Relaxed structures: SrAl2Si2

In SrAl2Si2, one Sr atom in 6 was replaced by K, Y or Ba. All runs used one cell of 30 atoms, in which the atoms and the lattice relaxed.

K substituting for Sr in SrAl2Si2 (P-3m1), 1 in 6, relaxed in PBE (VASP):
{"group": "P-31m", "cell": {"a": 7.256, "c": 15.14}, "sites": [["Al", "6k", 0, 0.332, 0.8097], ["Al", "6k", 0, 0.3351, 0.3127], ["K", "1a", 0, 0, 0], ["Si", "6k", 0, 0.332, 0.6365], ["Si", "6k", 0, 0.3356, 0.1417], ["Sr", "1b", 0, 0, 0.5], ["Sr", "2c", "1/3", "2/3", 0], ["Sr", "2d", "1/3", "2/3", 0.5]]}

Y substituting for Sr in SrAl2Si2 (P-3m1), 1 in 6, relaxed in PBE (VASP):
{"group": "P-31m", "cell": {"a": 7.294, "c": 14.497}, "sites": [["Al", "6k", 0, 0.3305, 0.31], ["Al", "6k", 0, 0.337, 0.8189], ["Si", "6k", 0, 0.3263, 0.1313], ["Si", "6k", 0, 0.3351, 0.6415], ["Sr", "1b", 0, 0, 0.5], ["Sr", "2c", "1/3", "2/3", 0], ["Sr", "2d", "1/3", "2/3", 0.5], ["Y", "1a", 0, 0, 0]]}

Ba substituting for Sr in SrAl2Si2 (P-3m1), 1 in 6, relaxed in PBE (VASP):
{"group": "P-31m", "cell": {"a": 7.304, "c": 14.995}, "sites": [["Al", "6k", 0, 0.3314, 0.8102], ["Al", "6k", 0, 0.335, 0.3149], ["Ba", "1a", 0, 0, 0], ["Si", "6k", 0, 0.3321, 0.6367], ["Si", "6k", 0, 0.3371, 0.1416], ["Sr", "1b", 0, 0, 0.5], ["Sr", "2c", "1/3", "2/3", 0], ["Sr", "2d", "1/3", "2/3", 0.5]]}
